Relaxed structures from a DFT study of In on Zr's site in ZrO2 (P21/c)

They can include metastable forms and reference structures, such as a clean host or a free molecule. Learned potentials proposed many of the starting structures, and made any amorphous part.

A periodic cell (InO48Zr23, charge -1), relaxed in r2SCAN:
72
Lattice="6.0144 -5.2253 -5.2696 6.0144 5.2253 -5.2696 3.4302 0 10.5104" pbc="T T T"
O 8.508 0.851 -7.068
Zr 10.27 -0.214 -6.813
Zr 7.35 -2.845 -6.365
Zr 7.338 2.406 -6.37
O 9.094 -1.751 -6.118
O 10.926 1.254 -5.382
O 6.259 -1.258 -5.159
O 11.411 -1.271 -5.161
O 6.233 3.942 -5.193
O 8.081 -3.421 -4.466
O 8.082 1.762 -4.444
Zr 9.804 -2.405 -4.185
Zr 9.835 2.837 -4.169
Zr 12.061 0.216 -3.752
Zr 6.914 0.22 -3.748
O 8.666 -0.839 -3.475
O 5.334 1.328 -2.761
O 10.485 1.35 -2.756
O 5.299 -3.872 -2.726
O 5.844 -1.35 -2.531
O 10.973 -1.342 -2.532
O 5.797 3.839 -2.516
O 2.516 0.851 -1.817
O 7.657 0.862 -1.815
O 12.804 0.853 -1.823
O 7.686 -4.354 -1.745
Zr 14.56 -0.211 -1.551
Zr 4.254 -0.231 -1.543
Zr 9.398 -0.217 -1.543
Zr 6.488 -2.849 -1.119
Zr 6.476 2.391 -1.114
O 3.078 -1.762 -0.841
O 8.228 -1.744 -0.835
O 8.226 3.461 -0.839
O 4.908 1.259 -0.127
O 10.056 1.267 -0.128
O 5.4 -1.268 0.1
O 10.551 -1.264 0.097
O 7.217 -3.453 0.841
O 7.227 1.751 0.821
O 12.375 1.758 0.811
Zr 8.971 -2.394 1.087
Zr 8.966 2.833 1.084
In 0.917 0.175 1.54
Zr 6.05 0.214 1.518
Zr 11.207 0.221 1.514
O 2.725 -0.869 1.812
O 7.8 -0.853 1.787
O 12.939 -0.858 1.768
O 7.792 4.368 1.782
O 9.639 -3.888 2.48
O 4.487 1.35 2.507
O 9.624 1.352 2.501
O 5.011 -1.349 2.746
O 10.112 -1.348 2.724
O 10.122 3.881 2.71
O 6.805 0.865 3.445
Zr 3.389 -0.223 3.725
Zr 8.54 -0.222 3.719
Zr 5.623 2.397 4.142
Zr 5.63 -2.832 4.15
O 7.363 -1.748 4.42
O 7.35 3.479 4.411
O 9.154 -3.925 5.074
O 4.055 1.271 5.137
O 9.194 1.265 5.126
O 4.532 -1.266 5.362
O 6.378 1.748 6.067
Zr 8.134 -2.419 6.349
Zr 8.112 2.842 6.34
Zr 5.205 0.215 6.77
O 6.943 -0.873 7.043

A periodic cell (InO48Zr23, charge +1), relaxed in r2SCAN:
72
Lattice="6.0144 -5.2253 -5.2696 6.0144 5.2253 -5.2696 3.4302 0 10.5104" pbc="T T T"
O 8.498 0.819 -7.067
Zr 10.21 -0.26 -6.763
Zr 7.33 2.388 -6.391
O 9.005 -1.862 -5.942
O 10.903 1.272 -5.391
O 6.3 -1.303 -5.167
O 6.189 3.875 -5.228
O 11.388 -1.263 -5.148
O 8.07 1.766 -4.472
Zr 9.798 2.828 -4.183
Zr 9.901 -2.36 -4.076
Zr 6.919 0.225 -3.759
Zr 12.081 0.238 -3.781
O 8.009 -3.404 -3.498
O 8.7 -0.793 -3.477
O 5.323 1.318 -2.752
O 10.532 1.363 -2.773
O 5.343 -3.925 -2.692
O 5.81 -1.32 -2.55
O 10.985 -1.33 -2.526
O 5.768 3.839 -2.498
O 7.986 -3.951 -2.091
O 7.694 0.952 -1.874
O 12.905 0.963 -1.936
O 2.468 0.867 -1.762
Zr 9.391 -0.181 -1.55
Zr 14.557 -0.234 -1.579
Zr 4.211 -0.203 -1.539
Zr 6.403 -2.774 -1.145
Zr 6.472 2.386 -1.121
O 3.054 -1.757 -0.839
O 8.135 -1.616 -0.811
O 8.155 3.619 -0.814
O 10.092 1.29 -0.154
O 4.885 1.277 -0.105
O 5.383 -1.282 0.083
O 10.519 -1.275 0.082
O 7.33 -3.653 0.559
O 7.278 1.694 0.748
O 12.465 1.66 0.761
Zr 8.946 -2.401 1.003
Zr 8.97 2.839 1.065
In 0.804 0.032 1.479
Zr 6.083 0.211 1.493
Zr 11.216 0.214 1.489
O 7.731 -0.975 1.833
O 2.673 -0.856 1.823
O 7.743 4.284 1.842
O 12.876 -0.962 1.876
O 9.62 -3.886 2.425
O 4.567 1.347 2.502
O 9.639 1.335 2.466
O 4.997 -1.338 2.741
O 10.085 -1.346 2.674
O 10.105 3.88 2.695
O 6.861 0.906 3.398
Zr 3.478 -0.257 3.689
Zr 8.527 -0.222 3.713
Zr 10.693 -2.777 4
Zr 5.666 -2.839 4.141
Zr 5.644 2.392 4.145
O 7.372 -1.723 4.48
O 7.285 3.564 4.481
O 9.331 -3.938 5.094
O 9.188 1.234 5.122
O 4.075 1.251 5.096
O 4.546 -1.287 5.349
O 6.384 1.699 6.052
Zr 8.082 2.801 6.35
Zr 8.146 -2.413 6.361
Zr 5.189 0.192 6.762
O 6.907 -0.909 7.073

A periodic cell (InO48Zr23, charge +3), relaxed in r2SCAN:
72
Lattice="6.0144 -5.2253 -5.2696 6.0144 5.2253 -5.2696 3.4302 0 10.5104" pbc="T T T"
O 8.472 0.835 -7.008
Zr 10.195 -0.252 -6.764
Zr 7.297 2.423 -6.352
O 9.003 -1.815 -5.956
O 10.888 1.28 -5.346
O 6.27 -1.296 -5.164
O 11.411 -1.253 -5.155
O 6.204 3.927 -5.161
O 8.073 1.853 -4.357
Zr 9.901 2.74 -4.242
Zr 9.976 -2.373 -4.129
In 6.654 -5.091 -3.668
Zr 6.927 0.194 -3.745
Zr 12.098 0.22 -3.733
O 8.629 -0.982 -3.447
O 5.352 1.295 -2.754
O 10.509 1.327 -2.756
O 5.19 -3.865 -2.668
O 5.834 -1.343 -2.551
O 11.015 -1.319 -2.528
O 5.741 3.814 -2.486
O 7.67 -4.328 -1.893
O 7.688 0.845 -1.828
O 2.532 0.915 -1.81
O 12.86 0.927 -1.835
Zr 4.273 -0.192 -1.528
Zr 9.418 -0.221 -1.538
Zr 14.564 -0.211 -1.539
Zr 6.461 -2.818 -1.135
Zr 6.517 2.375 -1.134
O 8.231 3.522 -0.951
O 3.061 -1.75 -0.83
O 8.209 -1.747 -0.841
O 4.968 1.277 -0.115
O 10.057 1.284 -0.138
O 5.418 -1.281 0.076
O 10.532 -1.262 0.1
O 7.243 -3.508 0.763
O 7.262 1.746 0.801
O 12.388 1.721 0.785
O 2.512 1.133 0.876
Zr 8.95 -2.393 1.071
Zr 8.985 2.827 1.078
O 2.867 -0.194 1.316
Zr 6.051 0.216 1.509
Zr 11.191 0.225 1.508
O 7.739 -0.905 1.814
O 7.796 4.344 1.808
O 12.881 -0.922 1.853
O 9.622 -3.887 2.485
O 9.621 1.354 2.497
O 4.537 1.39 2.561
O 4.785 -1.338 2.682
O 10.083 -1.349 2.708
O 10.116 3.888 2.732
O 6.821 0.887 3.436
Zr 8.531 -0.201 3.728
Zr 3.409 -0.108 3.766
Zr 10.693 -2.793 4.046
Zr 5.586 -2.812 4.141
Zr 5.638 2.421 4.169
O 7.312 -1.698 4.451
O 7.332 3.517 4.46
O 9.279 -3.908 5.139
O 9.207 1.249 5.147
O 4.041 1.279 5.154
O 4.527 -1.251 5.355
O 6.381 1.699 6.07
Zr 8.098 -2.395 6.36
Zr 8.095 2.791 6.368
Zr 5.174 0.193 6.791
O 6.899 -0.902 7.099

A periodic cell (InO48Zr23, charge +2, atomic moments summing to 0.9 μB), relaxed in r2SCAN:
72
Lattice="6.0144 -5.2253 -5.2696 6.0144 5.2253 -5.2696 3.4302 0 10.5104" pbc="T T T"
O 8.45 0.819 -6.983
Zr 10.17 -0.258 -6.758
Zr 7.31 2.422 -6.344
O 9.023 -1.833 -5.961
O 10.899 1.267 -5.349
O 6.274 -1.29 -5.161
O 11.428 -1.249 -5.151
O 6.197 3.933 -5.154
O 8.062 1.884 -4.322
Zr 9.918 2.718 -4.253
Zr 10.002 -2.349 -4.14
In 6.594 -5.088 -3.656
Zr 6.934 0.193 -3.741
Zr 12.126 0.224 -3.724
O 8.653 -0.96 -3.462
O 5.354 1.294 -2.756
O 10.522 1.327 -2.756
O 5.167 -3.851 -2.664
O 5.845 -1.35 -2.547
O 11.033 -1.32 -2.526
O 5.729 3.803 -2.473
O 7.664 -4.365 -1.929
O 7.674 0.809 -1.813
O 2.515 0.891 -1.783
O 12.854 0.912 -1.829
Zr 4.267 -0.203 -1.527
Zr 9.416 -0.233 -1.537
Zr 14.562 -0.212 -1.538
Zr 6.492 -2.828 -1.145
Zr 6.535 2.365 -1.134
O 8.246 -1.784 -0.858
O 8.247 3.505 -0.945
O 3.074 -1.763 -0.811
O 4.968 1.279 -0.12
O 10.053 1.278 -0.14
O 5.432 -1.28 0.078
O 10.539 -1.257 0.105
O 7.243 -3.499 0.755
O 2.49 1.142 0.815
O 12.37 1.739 0.797
O 7.246 1.768 0.81
Zr 8.948 -2.383 1.071
Zr 8.983 2.824 1.081
O 2.82 -0.135 1.195
Zr 6.055 0.222 1.509
Zr 11.193 0.232 1.515
O 7.749 -0.884 1.801
O 7.825 4.364 1.798
O 12.889 -0.905 1.855
O 9.621 -3.877 2.488
O 9.616 1.356 2.496
O 4.508 1.392 2.552
O 4.743 -1.327 2.673
O 10.081 -1.347 2.711
O 10.123 3.884 2.747
O 6.789 0.855 3.444
Zr 8.517 -0.205 3.729
Zr 3.401 -0.111 3.799
Zr 10.7 -2.793 4.047
Zr 5.595 -2.819 4.151
Zr 5.645 2.411 4.171
O 7.326 -1.721 4.442
O 7.352 3.488 4.443
O 9.273 -3.9 5.14
O 9.209 1.252 5.146
O 4.04 1.272 5.165
O 4.536 -1.251 5.371
O 6.356 1.73 6.079
Zr 8.086 -2.379 6.358
Zr 8.079 2.786 6.368
Zr 5.191 0.199 6.807
O 6.924 -0.866 7.091

A periodic cell (InO96Zr47, charge -1), relaxed in r2SCAN:
144
Lattice="-4.2916 10.4506 -5.2504 -4.2916 -10.4506 -5.2504 -6.8758 0 10.5295" pbc="T T T"
In -7.667 0.174 -8.966
O -8.806 -1.389 -7.747
O -6.932 -4.362 -7.058
O -6.908 0.872 -6.981
Zr -10.336 -0.214 -6.775
Zr -8.113 -2.836 -6.352
Zr -8.106 2.377 -6.356
O -6.372 -1.761 -6.068
O -6.374 3.492 -6.062
O -4.586 -9.142 -5.425
O -4.533 -3.955 -5.367
O -4.523 1.274 -5.358
O -4.535 6.487 -5.368
O -9.69 1.264 -5.344
O -9.2 -1.269 -5.122
O -7.361 -3.484 -4.421
O -7.372 1.76 -4.4
O -7.365 6.965 -4.429
Zr -5.624 8.062 -4.151
Zr -5.604 -7.645 -4.146
Zr -10.775 -2.395 -4.14
Zr -5.627 -2.396 -4.148
Zr -5.628 2.831 -4.147
Zr -8.533 -5.013 -3.717
Zr -3.388 -5.006 -3.73
Zr -8.545 0.222 -3.714
Zr -3.388 0.22 -3.727
Zr -8.542 5.443 -3.722
Zr -3.388 5.443 -3.732
O -6.804 -6.103 -3.438
O -11.954 -0.871 -3.433
O -6.809 -0.867 -3.441
O -6.809 4.358 -3.437
O -5.007 -9.096 -2.708
O -10.114 -3.885 -2.729
O -4.966 -3.882 -2.738
O -10.12 1.346 -2.721
O -4.972 1.341 -2.736
O -4.967 6.549 -2.743
O -4.469 -6.567 -2.511
O -9.633 -1.349 -2.497
O -4.486 -1.345 -2.509
O -9.63 3.878 -2.498
O -4.483 3.876 -2.509
O -7.788 -4.362 -1.795
O -2.638 -4.354 -1.805
O -12.941 0.858 -1.792
O -7.796 0.863 -1.787
O -2.651 0.868 -1.809
O -7.791 6.089 -1.796
Zr -6.051 -5.454 -1.522
Zr -11.211 -0.225 -1.503
Zr -6.058 -0.22 -1.517
Zr -6.054 5.003 -1.519
Zr -8.972 -2.837 -1.09
Zr -3.821 -2.833 -1.099
Zr -8.977 2.392 -1.083
Zr -3.818 2.393 -1.095
Zr -8.968 7.617 -1.087
O -7.238 -6.972 -0.809
O -12.381 -1.758 -0.806
O -7.238 -1.749 -0.812
O -2.102 -1.738 -0.823
O -7.24 3.479 -0.809
O -2.097 3.49 -0.82
O -7.239 8.702 -0.808
O -10.536 -3.971 -0.103
O -5.398 -3.96 -0.109
O -10.545 1.261 -0.095
O -5.4 1.265 -0.108
O -10.546 6.493 -0.096
O -5.394 6.489 -0.109
O -10.06 -6.498 0.131
O -4.914 -6.491 0.122
O -10.054 -1.272 0.13
O -4.916 -1.269 0.121
O -10.06 3.958 0.131
O -4.916 3.957 0.123
O -8.218 -8.705 0.833
O -13.379 -3.481 0.846
O -8.219 -3.485 0.833
O -8.22 1.74 0.836
O -3.081 1.748 0.827
O -13.384 1.8 0.825
O -8.218 6.964 0.835
Zr -6.482 -7.619 1.113
Zr -11.633 -2.394 1.13
Zr -6.486 -2.396 1.111
Zr -11.665 2.82 1.118
Zr -6.488 2.829 1.111
Zr -9.403 -5.011 1.544
Zr -9.406 0.214 1.545
Zr -4.249 0.218 1.532
Zr -9.409 5.441 1.546
O -7.663 -6.092 1.817
O -12.736 -0.879 1.842
O -7.663 -0.869 1.817
O -2.527 -0.873 1.809
O -12.811 4.38 1.828
O -7.669 4.354 1.819
O -10.974 -3.886 2.538
O -5.823 -3.881 2.521
O -10.964 1.347 2.54
O -5.828 1.345 2.52
O -10.977 6.576 2.533
O -10.49 9.107 2.749
O -10.498 -6.568 2.759
O -10.454 -1.352 2.773
O -5.343 -1.35 2.751
O -10.495 3.885 2.768
O -5.342 3.877 2.75
O -8.646 -4.355 3.463
O -8.643 0.871 3.465
O -3.509 0.859 3.459
O -8.652 6.089 3.468
Zr -6.913 -5.447 3.744
Zr -6.914 -0.221 3.74
Zr -6.917 5.005 3.741
Zr -12.073 -5.45 3.755
Zr -12.069 -0.221 3.755
Zr -12.069 5.007 3.754
Zr -9.836 -8.068 4.181
Zr -9.831 -2.833 4.173
Zr -9.832 2.395 4.172
Zr -4.678 2.389 4.16
Zr -9.839 7.629 4.176
O -8.092 -6.965 4.436
O -8.094 3.479 4.449
O -8.092 -1.745 4.45
O -6.252 1.265 5.146
O -10.929 -6.48 5.388
O -10.924 -1.271 5.398
O -5.768 -1.269 5.378
O -10.922 3.954 5.393
O -10.956 9.164 5.355
O -9.081 -3.477 6.096
O -9.076 1.742 6.094
Zr -7.346 -2.389 6.373
Zr -7.343 2.83 6.372
Zr -5.106 0.218 6.788
O -8.531 -0.868 7.072
O -8.529 4.353 7.078
O -6.679 1.338 7.764
Zr -7.776 -0.21 9.006

A periodic cell (InO96Zr47, charge +1), relaxed in r2SCAN:
144
Lattice="-4.2916 10.4506 -5.2504 -4.2916 -10.4506 -5.2504 -6.8758 0 10.5295" pbc="T T T"
In -7.761 0.028 -9.019
O -9.216 1.328 -7.916
O -8.806 -1.393 -7.734
O -6.595 1.268 -7.307
O -6.916 -4.329 -7.062
Zr -10.361 -0.222 -6.749
Zr -8.119 -2.835 -6.338
Zr -8.165 2.459 -6.346
O -6.43 -1.613 -6.045
O -6.437 3.59 -6.012
O -4.532 -3.957 -5.367
O -4.499 1.247 -5.374
O -4.535 6.474 -5.357
O -9.691 1.284 -5.332
O -9.21 -1.263 -5.113
O -7.255 1.578 -4.628
O -7.335 -3.496 -4.448
O -7.365 6.922 -4.438
Zr -5.624 2.821 -4.172
Zr -5.583 -7.639 -4.126
Zr -10.777 -2.385 -4.122
Zr -5.627 -2.38 -4.144
Zr -5.663 8.023 -4.145
Zr -8.53 -5.007 -3.723
Zr -3.373 -4.994 -3.723
Zr -8.533 0.219 -3.721
Zr -3.382 0.214 -3.725
Zr -8.551 5.426 -3.694
Zr -3.394 5.435 -3.731
O -6.804 -6.119 -3.435
O -11.961 -0.856 -3.403
O -6.837 -0.918 -3.389
O -6.857 4.26 -3.389
O -10.106 -3.879 -2.728
O -4.97 -3.869 -2.736
O -10.107 1.34 -2.708
O -4.95 1.341 -2.748
O -4.973 6.539 -2.737
O -4.488 -6.535 -2.509
O -9.634 -1.333 -2.486
O -4.484 -1.335 -2.513
O -9.652 3.87 -2.472
O -4.474 3.875 -2.511
O -7.74 0.937 -1.856
O -7.784 -4.338 -1.808
O -2.632 -4.326 -1.822
O -2.612 0.882 -1.817
O -7.775 6.096 -1.804
O -12.979 0.873 -1.704
Zr -6.074 -5.431 -1.518
Zr -11.219 -0.209 -1.483
Zr -6.048 -0.22 -1.515
Zr -6.048 4.988 -1.512
Zr -8.971 -2.817 -1.085
Zr -3.837 -2.833 -1.101
Zr -8.961 2.389 -1.075
Zr -3.799 2.393 -1.1
Zr -8.972 7.599 -1.084
O -7.249 -6.95 -0.777
O -12.396 -1.745 -0.791
O -7.25 -1.717 -0.779
O -2.129 -1.729 -0.81
O -7.248 3.5 -0.772
O -2.051 3.475 -0.804
O -7.25 8.707 -0.785
O -12.448 3.371 -0.639
O -10.537 -3.951 -0.1
O -5.406 -3.969 -0.097
O -10.562 1.281 -0.064
O -5.365 1.273 -0.108
O -10.547 6.474 -0.086
O -5.388 6.493 -0.102
O -10.054 -6.485 0.129
O -4.908 -6.511 0.131
O -10.062 -1.264 0.138
O -4.91 -1.274 0.127
O -4.895 3.952 0.121
O -10.061 3.951 0.159
O -13.381 -3.48 0.843
O -8.205 -3.498 0.841
O -8.193 1.716 0.819
O -3.012 1.711 0.814
O -8.214 6.972 0.843
O -8.224 -8.713 0.855
Zr -6.502 -7.632 1.132
Zr -11.646 -2.399 1.117
Zr -6.47 -2.406 1.126
Zr -6.469 2.831 1.117
Zr -11.553 2.859 1.231
Zr -9.394 -4.995 1.533
Zr -9.357 0.204 1.54
Zr -4.236 0.216 1.531
Zr -9.379 5.458 1.555
O -7.645 -0.888 1.836
O -2.523 -0.889 1.836
O -13.446 1.813 1.822
O -7.661 4.347 1.831
O -12.768 4.417 1.833
O -7.71 -6.151 1.899
O -12.767 -0.869 1.865
O -10.963 -3.883 2.532
O -5.844 -3.918 2.546
O -10.879 1.342 2.549
O -5.809 1.337 2.52
O -10.958 6.58 2.542
O -10.514 -6.562 2.731
O -10.456 -1.355 2.775
O -5.321 -1.366 2.756
O -10.475 3.882 2.781
O -5.328 3.88 2.75
O -10.489 9.111 2.753
O -8.665 -4.413 3.5
O -8.61 0.858 3.475
O -3.489 0.881 3.458
O -8.637 6.091 3.469
Zr -11.967 -0.26 3.736
Zr -6.89 -0.229 3.75
Zr -6.898 5.016 3.738
Zr -6.943 -5.491 3.793
Zr -12.088 -5.425 3.758
Zr -12.079 5.027 3.767
Zr -9.908 -7.997 4.064
Zr -9.806 -2.851 4.183
Zr -9.798 2.378 4.186
Zr -4.678 2.395 4.163
Zr -9.835 7.614 4.17
O -8.075 -1.765 4.448
O -8.083 3.485 4.448
O -11.274 -9.161 5.146
O -6.24 1.267 5.15
O -10.995 9.1 5.325
O -10.886 -6.505 5.393
O -10.909 -1.291 5.388
O -5.76 -1.273 5.388
O -10.932 3.933 5.395
O -9.077 -3.473 6.096
O -9.068 1.734 6.093
Zr -7.357 2.839 6.346
Zr -7.334 -2.399 6.375
Zr -5.112 0.205 6.801
O -8.525 -0.88 7.087
O -8.535 4.36 7.084
O -6.694 1.352 7.748
Zr -7.78 -0.236 8.993

A periodic cell (InO96Zr47, charge +2, atomic moments summing to 0.9 μB), relaxed in r2SCAN:
144
Lattice="-4.2916 10.4506 -5.2504 -4.2916 -10.4506 -5.2504 -6.8758 0 10.5295" pbc="T T T"
In -7.991 0.134 -8.913
O -8.856 -1.407 -7.724
O -6.922 0.87 -7.164
O -6.949 -4.386 -7.042
Zr -10.405 -0.222 -6.734
Zr -8.124 -2.838 -6.349
Zr -8.131 2.388 -6.344
O -6.377 -1.713 -6.18
O -6.389 3.474 -6.048
O -4.451 -9.135 -5.374
O -4.546 -3.965 -5.388
O -4.515 6.466 -5.356
O -9.694 1.252 -5.334
O -4.534 1.262 -5.338
O -9.218 -1.28 -5.123
O -7.34 1.698 -4.465
O -7.357 -3.465 -4.44
O -7.383 6.93 -4.443
Zr -5.619 -2.405 -4.165
Zr -5.642 -7.606 -4.15
Zr -10.778 -2.398 -4.13
Zr -5.64 2.839 -4.134
Zr -5.683 8.018 -4.148
Zr -8.542 -5.007 -3.73
Zr -3.385 -5.036 -3.733
Zr -8.535 0.196 -3.729
Zr -3.381 0.21 -3.705
Zr -8.567 5.416 -3.709
Zr -3.398 5.445 -3.723
O -6.802 -6.081 -3.458
O -6.789 -0.878 -3.466
O -11.964 -0.869 -3.413
O -6.835 4.327 -3.418
O -4.955 -3.886 -2.758
O -5.102 -9.052 -2.672
O -10.114 -3.885 -2.719
O -10.109 1.324 -2.725
O -4.957 1.345 -2.727
O -4.98 6.544 -2.736
O -4.48 -6.567 -2.512
O -4.476 -1.354 -2.521
O -9.632 -1.348 -2.505
O -9.649 3.86 -2.489
O -4.475 3.89 -2.522
O -7.786 -4.363 -1.813
O -2.623 -4.372 -1.833
O -12.942 0.894 -1.788
O -7.772 0.86 -1.811
O -2.633 0.861 -1.796
O -7.803 6.092 -1.796
Zr -6.062 -5.458 -1.52
Zr -11.192 -0.197 -1.519
Zr -6.036 -0.223 -1.527
Zr -6.059 5.009 -1.515
Zr -3.832 -2.853 -1.116
Zr -8.932 -2.82 -1.117
Zr -8.933 2.377 -1.105
Zr -3.827 2.398 -1.1
Zr -8.992 7.606 -1.091
O -2.066 3.462 -0.85
O -7.249 -6.97 -0.799
O -7.223 -1.752 -0.822
O -2.107 -1.771 -0.837
O -12.396 -1.732 -0.787
O -7.228 3.475 -0.798
O -7.27 8.701 -0.793
O -12.431 3.42 -0.687
O -5.411 -3.978 -0.11
O -10.56 -3.937 -0.094
O -10.495 1.28 -0.1
O -5.398 1.262 -0.108
O -10.557 6.484 -0.089
O -5.404 6.49 -0.097
O -10.066 -6.474 0.113
O -4.918 -6.521 0.124
O -10.036 -1.275 0.106
O -4.912 -1.282 0.114
O -10.034 3.979 0.14
O -4.902 3.955 0.111
O -8.232 -8.723 0.831
O -8.221 -3.505 0.819
O -12.972 1.226 0.828
O -3.075 1.747 0.818
O -8.231 6.987 0.848
O -8.221 1.743 0.854
O -13.418 -3.309 0.956
Zr -11.547 -2.518 1.022
Zr -6.49 -7.654 1.115
Zr -6.48 -2.411 1.11
Zr -6.478 2.826 1.114
Zr -11.474 2.888 1.149
O -12.649 -0.065 1.161
Zr -9.363 -5.031 1.541
Zr -9.397 0.214 1.536
Zr -4.26 0.213 1.521
Zr -9.382 5.488 1.568
O -7.707 -0.907 1.821
O -2.527 -0.868 1.802
O -7.663 4.373 1.827
O -7.694 -6.157 1.879
O -12.856 4.21 1.863
O -10.941 -3.909 2.513
O -5.855 -3.915 2.53
O -5.85 1.331 2.518
O -10.993 6.57 2.541
O -10.952 1.392 2.574
O -10.507 -6.598 2.733
O -5.362 -1.369 2.738
O -10.753 -1.336 2.681
O -5.336 3.873 2.734
O -10.457 3.914 2.766
O -10.499 9.102 2.762
O -8.66 -4.388 3.479
O -8.685 0.818 3.482
O -3.549 0.842 3.465
O -8.65 6.116 3.518
Zr -12.094 -5.439 3.738
Zr -6.927 -0.23 3.738
Zr -6.91 5 3.717
Zr -6.932 -5.467 3.762
Zr -12.065 -0.121 3.834
Zr -12.08 4.982 3.761
Zr -9.888 -8.029 4.071
Zr -9.859 -2.842 4.162
Zr -9.81 2.402 4.187
Zr -4.691 2.388 4.157
Zr -9.876 7.645 4.186
O -8.142 -1.756 4.437
O -8.077 3.453 4.418
O -6.267 1.267 5.146
O -10.897 -6.514 5.375
O -10.926 -1.264 5.378
O -5.806 -1.276 5.375
O -10.928 3.941 5.39
O -10.999 9.151 5.369
O -9.09 -3.519 6.066
O -9.091 1.757 6.103
Zr -7.353 2.827 6.345
Zr -7.367 -2.41 6.364
Zr -5.12 0.201 6.781
O -8.504 4.414 7.025
O -8.535 -0.882 7.085
O -6.699 1.334 7.76
Zr -7.793 -0.233 9.002

A periodic cell (InO48Zr23, charge +2, atomic moments summing to 0.9 μB), relaxed in r2SCAN:
72
Lattice="6.0144 -5.2253 -5.2696 6.0144 5.2253 -5.2696 3.4302 0 10.5104" pbc="T T T"
O 8.504 0.83 -7.074
Zr 10.204 -0.262 -6.771
Zr 7.325 2.383 -6.391
O 9.012 -1.853 -5.93
O 10.873 1.276 -5.369
O 6.297 -1.305 -5.166
O 11.41 -1.253 -5.162
O 6.183 3.861 -5.231
O 8.069 1.742 -4.446
Zr 9.774 2.834 -4.164
Zr 9.973 -2.366 -4.107
Zr 6.888 0.212 -3.757
Zr 12.093 0.244 -3.776
O 8.02 -3.342 -3.457
O 8.67 -0.87 -3.451
O 5.327 1.313 -2.752
O 10.518 1.35 -2.766
O 5.367 -3.933 -2.676
O 5.793 -1.325 -2.548
O 10.997 -1.325 -2.539
O 5.764 3.833 -2.504
O 8.026 -3.826 -2.098
O 7.698 0.918 -1.865
O 12.913 0.968 -1.944
O 2.472 0.878 -1.765
Zr 14.56 -0.239 -1.583
Zr 4.196 -0.2 -1.54
Zr 9.414 -0.177 -1.548
Zr 6.333 -2.762 -1.11
Zr 6.488 2.386 -1.134
O 3.038 -1.747 -0.811
O 8.118 -1.637 -0.83
O 8.165 3.623 -0.84
O 4.892 1.282 -0.11
O 10.097 1.287 -0.149
O 5.367 -1.278 0.089
O 10.503 -1.283 0.07
O 7.326 -3.656 0.542
O 7.274 1.705 0.742
O 12.475 1.647 0.753
Zr 8.954 -2.425 1.014
Zr 8.973 2.836 1.065
In 0.777 0.023 1.47
Zr 6.093 0.213 1.488
Zr 11.213 0.21 1.489
O 7.735 -0.979 1.801
O 2.658 -0.792 1.824
O 7.751 4.286 1.834
O 12.867 -0.972 1.881
O 9.621 -3.889 2.429
O 4.571 1.346 2.497
O 9.637 1.333 2.466
O 4.987 -1.346 2.733
O 10.082 -1.347 2.671
O 10.108 3.876 2.696
O 6.86 0.899 3.389
Zr 3.509 -0.254 3.702
Zr 8.529 -0.219 3.707
Zr 10.699 -2.767 3.999
Zr 5.671 -2.844 4.142
Zr 5.654 2.393 4.145
O 7.375 -1.723 4.474
O 7.281 3.567 4.48
O 9.357 -3.944 5.106
O 9.187 1.228 5.122
O 4.069 1.251 5.094
O 4.551 -1.287 5.344
O 6.382 1.69 6.043
Zr 8.073 2.797 6.349
Zr 8.14 -2.414 6.356
Zr 5.191 0.187 6.764
O 6.899 -0.922 7.081

A periodic cell (InO48Zr23, charge +2, net moment 1 μB), relaxed in HSE06:
72
Lattice="6.0144 -5.2253 -5.2696 6.0144 5.2253 -5.2696 3.4302 0 10.5104" pbc="T T T"
O 8.484 0.85 -7.031
Zr 10.172 -0.268 -6.769
Zr 7.324 2.406 -6.338
O 9.028 -1.772 -5.953
O 10.936 1.255 -5.362
O 6.256 -1.31 -5.145
O 11.452 -1.24 -5.145
O 6.174 3.889 -5.148
O 8.089 1.832 -4.355
Zr 9.938 2.668 -4.272
Zr 10.034 -2.298 -4.125
In 6.549 -5.124 -3.657
Zr 6.934 0.184 -3.732
Zr 12.157 0.227 -3.717
O 8.664 -0.954 -3.433
O 5.367 1.275 -2.756
O 10.564 1.321 -2.755
O 5.186 -3.848 -2.672
O 5.84 -1.354 -2.53
O 11.035 -1.309 -2.499
O 5.716 3.778 -2.464
O 7.679 -4.393 -1.964
O 12.895 0.945 -1.857
O 7.701 0.842 -1.839
O 2.54 0.92 -1.812
Zr 4.259 -0.224 -1.519
Zr 9.414 -0.235 -1.529
Zr 14.561 -0.234 -1.532
Zr 6.513 -2.844 -1.15
Zr 6.534 2.345 -1.122
O 8.224 3.519 -0.891
O 8.232 -1.762 -0.834
O 3.052 -1.735 -0.747
O 4.966 1.277 -0.114
O 10.073 1.275 -0.144
O 5.421 -1.297 0.087
O 10.522 -1.267 0.124
O 7.287 -3.549 0.711
O 2.437 1.45 0.798
O 7.268 1.717 0.786
O 12.397 1.696 0.757
O 2.643 0.178 0.977
Zr 8.948 -2.385 1.083
Zr 8.981 2.812 1.087
Zr 6.048 0.222 1.514
Zr 11.205 0.222 1.52
O 7.71 -0.94 1.841
O 7.809 4.317 1.838
O 12.882 -0.937 1.867
O 9.644 -3.884 2.489
O 9.631 1.34 2.488
O 4.507 1.391 2.543
O 4.634 -1.309 2.641
O 10.066 -1.35 2.73
O 10.116 3.875 2.762
O 6.806 0.879 3.406
Zr 8.51 -0.219 3.727
Zr 3.391 -0.119 3.844
Zr 10.72 -2.802 4.059
Zr 5.609 -2.835 4.163
Zr 5.65 2.396 4.173
O 7.294 -1.687 4.481
O 7.322 3.509 4.477
O 9.292 -3.929 5.131
O 9.227 1.231 5.14
O 4.061 1.272 5.171
O 4.526 -1.264 5.386
O 6.388 1.673 6.04
Zr 8.083 -2.38 6.36
Zr 8.07 2.762 6.366
Zr 5.202 0.197 6.827
O 6.901 -0.921 7.139
